Relaxed structures: Ca

Biaxial strain was applied to pure Ca in the (111) plane. Positive strain is tensile. The atoms and the rest of the lattice relaxed, so that the only stress is the imposed one.

Ca (Fm-3m), relaxed in PBE+D4 (VASP):
{"group": "Fm-3m", "cell": {"a": 5.498}, "sites": [["Ca", "4a", 0, 0, 0]]}

Ca (Fm-3m), -1% biaxial strain in the (111) plane, relaxed in PBEsol (our DFT code):
{"group": "R-3m", "cell": {"a": 3.819, "c": 9.496}, "sites": [["Ca", "3a", 0, 0, 0]]}

Ca (Fm-3m), -1% biaxial strain in the (111) plane, relaxed in PBE+D4 (VASP):
{"group": "R-3m", "cell": {"a": 3.858, "c": 9.553}, "sites": [["Ca", "3a", 0, 0, 0]]}

Ca (Fm-3m), -1% biaxial strain in the (111) plane, relaxed in r2SCAN (our DFT code):
{"group": "R-3m", "cell": {"a": 3.898, "c": 9.68}, "sites": [["Ca", "3a", 0, 0, 0]]}

Ca (Fm-3m), -1% biaxial strain in the (111) plane, relaxed in PBE (SIESTA):
{"group": "R-3m", "cell": {"a": 3.803, "c": 9.454}, "sites": [["Ca", "3a", 0, 0, 0]]}

Ca (Fm-3m), +1% biaxial strain in the (111) plane, relaxed in PBEsol (our DFT code):
{"group": "R-3m", "cell": {"a": 3.896, "c": 9.396}, "sites": [["Ca", "3a", 0, 0, 0]]}

Ca (Fm-3m), +1% biaxial strain in the (111) plane, relaxed in PBE+D4 (VASP):
{"group": "R-3m", "cell": {"a": 3.935, "c": 9.368}, "sites": [["Ca", "3a", 0, 0, 0]]}

Ca (Fm-3m), +1% biaxial strain in the (111) plane, relaxed in r2SCAN (our DFT code):
{"group": "R-3m", "cell": {"a": 3.977, "c": 9.605}, "sites": [["Ca", "3a", 0, 0, 0]]}

Ca (Fm-3m), +1% biaxial strain in the (111) plane, relaxed in PBE (SIESTA):
{"group": "R-3m", "cell": {"a": 3.88, "c": 9.364}, "sites": [["Ca", "3a", 0, 0, 0]]}

Ca (Fm-3m), +2% biaxial strain in the (111) plane, relaxed in PBEsol (our DFT code):
{"group": "R-3m", "cell": {"a": 3.935, "c": 9.34}, "sites": [["Ca", "3a", 0, 0, 0]]}

Ca (Fm-3m), +2% biaxial strain in the (111) plane, relaxed in PBE+D4 (VASP):
{"group": "R-3m", "cell": {"a": 3.974, "c": 9.314}, "sites": [["Ca", "3a", 0, 0, 0]]}

Ca (Fm-3m), +2% biaxial strain in the (111) plane, relaxed in r2SCAN (our DFT code):
{"group": "R-3m", "cell": {"a": 4.016, "c": 9.561}, "sites": [["Ca", "3a", 0, 0, 0]]}

Ca (Fm-3m), +2% biaxial strain in the (111) plane, relaxed in PBE (SIESTA):
{"group": "R-3m", "cell": {"a": 3.918, "c": 9.32}, "sites": [["Ca", "3a", 0, 0, 0]]}

Ca (Fm-3m), +2% biaxial strain in the (111) plane, other dimensions held, relaxed in PBEsol (our DFT code):
{"group": "R-3m", "cell": {"a": 3.935, "c": 9.449}, "sites": [["Ca", "3a", 0, 0, 0]]}

Ca (Fm-3m), +2% biaxial strain in the (111) plane, other dimensions held, relaxed in PBE+D4 (VASP):
{"group": "R-3m", "cell": {"a": 3.974, "c": 9.544}, "sites": [["Ca", "3a", 0, 0, 0]]}

Ca (Fm-3m), +2% biaxial strain in the (111) plane, other dimensions held, relaxed in r2SCAN (our DFT code):
{"group": "R-3m", "cell": {"a": 4.016, "c": 9.644}, "sites": [["Ca", "3a", 0, 0, 0]]}

Ca (Fm-3m), +2% biaxial strain in the (111) plane, other dimensions held, relaxed in PBE (SIESTA):
{"group": "R-3m", "cell": {"a": 3.918, "c": 9.41}, "sites": [["Ca", "3a", 0, 0, 0]]}
